Relaxed structures: Cu2ZnSnSe4

Biaxial strain was applied to Cu2ZnSnSe4 in the (110) plane. Positive strain is tensile. The atoms and the rest of the lattice relaxed, so that the only stress is the imposed one.

Cu2ZnSnSe4 (I-42m), relaxed in LDA (VASP):
{"group": "I-42m", "cell": {"a": 5.61, "c": 11.21}, "sites": [["Cu", "4d", 0, 0.5, 0.25], ["Se", "8i", 0.2387, 0.2387, 0.8636], ["Sn", "2b", 0, 0, 0.5], ["Zn", "2a", 0, 0, 0]]}

Cu2ZnSnSe4 (I-42m), -2% biaxial strain in the (110) plane, relaxed in r2SCAN (our DFT code):
{"group": "Fmm2", "cell": {"a": 7.886, "b": 8.182, "c": 11.191}, "sites": [["Cu", "8b", 0.25, 0.25, 0.2528], ["Se", "8c", 0, 0.2408, 0.1328], ["Se", "8d", 0.2409, 0, 0.8633], ["Sn", "4a", 0, 0, 0.5016], ["Zn", "4a", 0, 0, 0.0007]]}

Cu2ZnSnSe4 (I-42m), -2% biaxial strain in the (110) plane, relaxed in PBEsol (our DFT code):
{"group": "Fmm2", "cell": {"a": 7.846, "b": 8.152, "c": 11.082}, "sites": [["Cu", "8b", 0.25, 0.25, 0.247], ["Se", "8c", 0, 0.2392, 0.8655], ["Se", "8d", 0.2392, 0, 0.1387], ["Sn", "4a", 0, 0, 0.4984], ["Zn", "4a", 0, 0, 0.9991]]}

Cu2ZnSnSe4 (I-42m), -2% biaxial strain in the (110) plane, relaxed in LDA (VASP):
{"group": "Fmm2", "cell": {"a": 7.774, "b": 8.082, "c": 10.985}, "sites": [["Cu", "8b", 0.25, 0.25, 0.253], ["Se", "8c", 0, 0.2385, 0.1347], ["Se", "8d", 0.2386, 0, 0.861], ["Sn", "4a", 0, 0, 0.5017], ["Zn", "4a", 0, 0, 0.0009]]}

Cu2ZnSnSe4 (I-42m), -2% biaxial strain in the (110) plane, relaxed in r2SCAN+D3(BJ) (our DFT code):
{"group": "Fmm2", "cell": {"a": 7.839, "b": 8.139, "c": 11.125}, "sites": [["Cu", "8b", 0.25, 0.25, 0.247], ["Se", "8c", 0, 0.2405, 0.8672], ["Se", "8d", 0.2405, 0, 0.137], ["Sn", "4a", 0, 0, 0.4984], ["Zn", "4a", 0, 0, 0.9992]]}

Cu2ZnSnSe4 (I-42m), -2% biaxial strain in the (110) plane, relaxed in HISS (our DFT code):
{"group": "Fmm2", "cell": {"a": 7.867, "b": 8.148, "c": 11.244}, "sites": [["Cu", "8b", 0.25, 0.25, 0.2528], ["Se", "8c", 0, 0.2448, 0.1295], ["Se", "8d", 0.2436, 0, 0.8667], ["Sn", "4a", 0, 0, 0.5009], ["Zn", "4a", 0, 0, 0.0009]]}

Cu2ZnSnSe4 (I-42m), -1% biaxial strain in the (110) plane, relaxed in r2SCAN (our DFT code):
{"group": "Fmm2", "cell": {"a": 7.966, "b": 8.112, "c": 11.305}, "sites": [["Cu", "8b", 0.25, 0.25, 0.2487], ["Se", "8c", 0, 0.241, 0.8664], ["Se", "8d", 0.241, 0, 0.1354], ["Sn", "4a", 0, 0, 0.4992], ["Zn", "4a", 0, 0, 0.9997]]}

Cu2ZnSnSe4 (I-42m), -1% biaxial strain in the (110) plane, relaxed in PBEsol (our DFT code):
{"group": "Fmm2", "cell": {"a": 7.926, "b": 8.078, "c": 11.195}, "sites": [["Cu", "8b", 0.25, 0.25, 0.2515], ["Se", "8c", 0, 0.2393, 0.1354], ["Se", "8d", 0.2393, 0, 0.8626], ["Sn", "4a", 0, 0, 0.5008], ["Zn", "4a", 0, 0, 0.0004]]}

Cu2ZnSnSe4 (I-42m), -1% biaxial strain in the (110) plane, relaxed in LDA (VASP):
{"group": "Fmm2", "cell": {"a": 7.854, "b": 8.007, "c": 11.097}, "sites": [["Cu", "8b", 0.25, 0.25, 0.2515], ["Se", "8c", 0, 0.2387, 0.1356], ["Se", "8d", 0.2386, 0, 0.8623], ["Sn", "4a", 0, 0, 0.5008], ["Zn", "4a", 0, 0, 0.0005]]}

Cu2ZnSnSe4 (I-42m), -1% biaxial strain in the (110) plane, relaxed in r2SCAN+D3(BJ) (our DFT code):
{"group": "Fmm2", "cell": {"a": 7.919, "b": 8.068, "c": 11.238}, "sites": [["Cu", "8b", 0.25, 0.25, 0.2514], ["Se", "8c", 0, 0.2406, 0.1337], ["Se", "8d", 0.2406, 0, 0.8644], ["Sn", "4a", 0, 0, 0.5008], ["Zn", "4a", 0, 0, 0.0004]]}

Cu2ZnSnSe4 (I-42m), -1% biaxial strain in the (110) plane, relaxed in HISS (our DFT code):
{"group": "Fmm2", "cell": {"a": 7.948, "b": 8.087, "c": 11.359}, "sites": [["Cu", "8b", 0.25, 0.25, 0.2514], ["Se", "8c", 0, 0.2447, 0.1301], ["Se", "8d", 0.244, 0, 0.8681], ["Sn", "4a", 0, 0, 0.5004], ["Zn", "4a", 0, 0, 0.0004]]}

Cu2ZnSnSe4 (I-42m), +1% biaxial strain in the (110) plane, relaxed in r2SCAN (our DFT code):
{"group": "Fmm2", "cell": {"a": 7.983, "b": 8.127, "c": 11.533}, "sites": [["Cu", "8b", 0.25, 0.25, 0.2512], ["Se", "8c", 0, 0.2413, 0.1331], ["Se", "8d", 0.2413, 0, 0.8652], ["Sn", "4a", 0, 0, 0.5007], ["Zn", "4a", 0, 0, 0.0003]]}

Cu2ZnSnSe4 (I-42m), +1% biaxial strain in the (110) plane, relaxed in PBEsol (our DFT code):
{"group": "Fmm2", "cell": {"a": 7.937, "b": 8.086, "c": 11.421}, "sites": [["Cu", "8b", 0.25, 0.25, 0.2513], ["Se", "8c", 0, 0.2396, 0.135], ["Se", "8d", 0.2395, 0, 0.8631], ["Sn", "4a", 0, 0, 0.5007], ["Zn", "4a", 0, 0, 0.0004]]}

Cu2ZnSnSe4 (I-42m), +1% biaxial strain in the (110) plane, relaxed in LDA (VASP):
{"group": "Fmm2", "cell": {"a": 7.864, "b": 8.012, "c": 11.321}, "sites": [["Cu", "8b", 0.25, 0.25, 0.2487], ["Se", "8c", 0, 0.2389, 0.8647], ["Se", "8d", 0.2389, 0, 0.1372], ["Sn", "4a", 0, 0, 0.4993], ["Zn", "4a", 0, 0, 0.9996]]}

Cu2ZnSnSe4 (I-42m), +1% biaxial strain in the (110) plane, relaxed in r2SCAN+D3(BJ) (our DFT code):
{"group": "Fmm2", "cell": {"a": 7.934, "b": 8.079, "c": 11.465}, "sites": [["Cu", "8b", 0.25, 0.25, 0.2513], ["Se", "8c", 0, 0.241, 0.1332], ["Se", "8d", 0.2409, 0, 0.865], ["Sn", "4a", 0, 0, 0.5007], ["Zn", "4a", 0, 0, 0.0003]]}

Cu2ZnSnSe4 (I-42m), +1% biaxial strain in the (110) plane, relaxed in HISS (our DFT code):
{"group": "Fmm2", "cell": {"a": 7.973, "b": 8.108, "c": 11.588}, "sites": [["Cu", "8b", 0.25, 0.25, 0.2513], ["Se", "8c", 0, 0.2453, 0.1292], ["Se", "8d", 0.2448, 0, 0.8691], ["Sn", "4a", 0, 0, 0.5005], ["Zn", "4a", 0, 0, 0.0003]]}

Cu2ZnSnSe4 (I-42m), +2% biaxial strain in the (110) plane, relaxed in r2SCAN (our DFT code):
{"group": "Fmm2", "cell": {"a": 7.926, "b": 8.208, "c": 11.648}, "sites": [["Cu", "8b", 0.25, 0.25, 0.2523], ["Se", "8c", 0, 0.2416, 0.1321], ["Se", "8d", 0.2415, 0, 0.8647], ["Sn", "4a", 0, 0, 0.5013], ["Zn", "4a", 0, 0, 0.0005]]}

Cu2ZnSnSe4 (I-42m), +2% biaxial strain in the (110) plane, relaxed in PBEsol (our DFT code):
{"group": "Fmm2", "cell": {"a": 7.873, "b": 8.166, "c": 11.534}, "sites": [["Cu", "8b", 0.25, 0.25, 0.2475], ["Se", "8c", 0, 0.2398, 0.866], ["Se", "8d", 0.2397, 0, 0.1375], ["Sn", "4a", 0, 0, 0.4987], ["Zn", "4a", 0, 0, 0.9993]]}

Cu2ZnSnSe4 (I-42m), +2% biaxial strain in the (110) plane, relaxed in LDA (VASP):
{"group": "Fmm2", "cell": {"a": 7.799, "b": 8.092, "c": 11.433}, "sites": [["Cu", "8b", 0.25, 0.25, 0.2525], ["Se", "8c", 0, 0.239, 0.1342], ["Se", "8d", 0.239, 0, 0.8622], ["Sn", "4a", 0, 0, 0.5013], ["Zn", "4a", 0, 0, 0.0007]]}

Cu2ZnSnSe4 (I-42m), +2% biaxial strain in the (110) plane, relaxed in GAM (VASP):
{"group": "Fmm2", "cell": {"a": 8.208, "b": 8.471, "c": 12.08}, "sites": [["Cu", "8b", 0.25, 0.25, 0.2487], ["Se", "8c", 0, 0.2459, 0.8707], ["Se", "8d", 0.2455, 0, 0.1312], ["Sn", "4a", 0, 0, 0.4987], ["Zn", "4a", 0, 0, 0.0002]]}

Cu2ZnSnSe4 (I-42m), +2% biaxial strain in the (110) plane, relaxed in r2SCAN+D3(BJ) (our DFT code):
{"group": "Fmm2", "cell": {"a": 7.875, "b": 8.159, "c": 11.579}, "sites": [["Cu", "8b", 0.25, 0.25, 0.2475], ["Se", "8c", 0, 0.2412, 0.8679], ["Se", "8d", 0.2411, 0, 0.1355], ["Sn", "4a", 0, 0, 0.4987], ["Zn", "4a", 0, 0, 0.9994]]}

Cu2ZnSnSe4 (I-42m), +2% biaxial strain in the (110) plane, relaxed in HISS (our DFT code):
{"group": "Fmm2", "cell": {"a": 7.921, "b": 8.189, "c": 11.703}, "sites": [["Cu", "8b", 0.25, 0.25, 0.2475], ["Se", "8c", 0, 0.2461, 0.8721], ["Se", "8d", 0.245, 0, 0.131], ["Sn", "4a", 0, 0, 0.499], ["Zn", "4a", 0, 0, 0.9997]]}

Cu2ZnSnSe4 (I-42m), +2% biaxial strain in the (110) plane, other dimensions held, relaxed in r2SCAN (our DFT code):
{"group": "Fmm2", "cell": {"a": 8.047, "b": 8.208, "c": 11.648}, "sites": [["Cu", "8b", 0.25, 0.25, 0.2512], ["Se", "8c", 0, 0.2419, 0.1328], ["Se", "8d", 0.2419, 0, 0.8655], ["Sn", "4a", 0, 0, 0.5008], ["Zn", "4a", 0, 0, 0.0002]]}

Cu2ZnSnSe4 (I-42m), +2% biaxial strain in the (110) plane, other dimensions held, relaxed in PBEsol (our DFT code):
{"group": "Fmm2", "cell": {"a": 8.006, "b": 8.166, "c": 11.534}, "sites": [["Cu", "8b", 0.25, 0.25, 0.2487], ["Se", "8c", 0, 0.2401, 0.8651], ["Se", "8d", 0.2401, 0, 0.1367], ["Sn", "4a", 0, 0, 0.4993], ["Zn", "4a", 0, 0, 0.9997]]}

Cu2ZnSnSe4 (I-42m), +2% biaxial strain in the (110) plane, other dimensions held, relaxed in LDA (VASP):
{"group": "Fmm2", "cell": {"a": 7.933, "b": 8.092, "c": 11.433}, "sites": [["Cu", "8b", 0.25, 0.25, 0.2513], ["Se", "8c", 0, 0.2394, 0.1352], ["Se", "8d", 0.2394, 0, 0.863], ["Sn", "4a", 0, 0, 0.5007], ["Zn", "4a", 0, 0, 0.0003]]}

Cu2ZnSnSe4 (I-42m), +2% biaxial strain in the (110) plane, other dimensions held, relaxed in r2SCAN+D3(BJ) (our DFT code):
{"group": "Fmm2", "cell": {"a": 7.999, "b": 8.159, "c": 11.579}, "sites": [["Cu", "8b", 0.25, 0.25, 0.2487], ["Se", "8c", 0, 0.2416, 0.8671], ["Se", "8d", 0.2415, 0, 0.1347], ["Sn", "4a", 0, 0, 0.4992], ["Zn", "4a", 0, 0, 0.9997]]}

Cu2ZnSnSe4 (I-42m), +2% biaxial strain in the (110) plane, other dimensions held, relaxed in HISS (our DFT code):
{"group": "Fmm2", "cell": {"a": 8.028, "b": 8.189, "c": 11.703}, "sites": [["Cu", "8b", 0.25, 0.25, 0.2485], ["Se", "8c", 0, 0.2463, 0.8717], ["Se", "8d", 0.2457, 0, 0.1302], ["Sn", "4a", 0, 0, 0.4994], ["Zn", "4a", 0, 0, 0.9999]]}
